Relaxed structures: FeSi

A uniaxial stress strained FeSi along [001]. Positive strain is tensile. The atoms and the rest of the lattice relaxed, so that the only stress is the imposed one.

FeSi (P213), -1% uniaxial strain along [001], relaxed in PBE (VASP):
{"group": "P2_12_12_1", "cell": {"a": 4.403, "b": 4.459, "c": 4.46}, "sites": [["Fe", "4a", 0.137, 0.864, 0.3633], ["Si", "4a", 0.1584, 0.6594, 0.8405]]}

FeSi (P213), -2% uniaxial strain along [001], relaxed in PBE (VASP):
{"group": "P2_12_12_1", "cell": {"a": 4.359, "b": 4.471, "c": 4.473}, "sites": [["Fe", "4a", 0.1377, 0.8644, 0.363], ["Si", "4a", 0.1578, 0.6596, 0.8404]]}

FeSi (P213), -3% uniaxial strain along [001], relaxed in PBE (VASP):
{"group": "P2_12_12_1", "cell": {"a": 4.314, "b": 4.483, "c": 4.487}, "sites": [["Fe", "4a", 0.1383, 0.8648, 0.363], ["Si", "4a", 0.1573, 0.6598, 0.8404]]}

FeSi (P213), -3% uniaxial strain along [001], relaxed in PBEsol (Quantum ESPRESSO) (doubtful):
{"group": "P2_12_12_1", "cell": {"a": 4.271, "b": 4.438, "c": 4.442}, "sites": [["Fe", "4a", 0.1388, 0.8642, 0.3626], ["Si", "4a", 0.1573, 0.6596, 0.8408]]}

FeSi (P213), -3% uniaxial strain along [001], relaxed in r2SCAN (VASP):
{"group": "P2_12_12_1", "cell": {"a": 4.272, "b": 4.437, "c": 4.441}, "sites": [["Fe", "4a", 0.1388, 0.8644, 0.3623], ["Si", "4a", 0.1571, 0.6592, 0.8406]]}

FeSi (P213), -3% uniaxial strain along [001], other dimensions held, relaxed in PBE (VASP):
{"group": "P2_12_12_1", "cell": {"a": 4.314, "b": 4.448, "c": 4.448}, "sites": [["Fe", "4a", 0.1387, 0.8636, 0.3622], ["Si", "4a", 0.1574, 0.6594, 0.841]]}
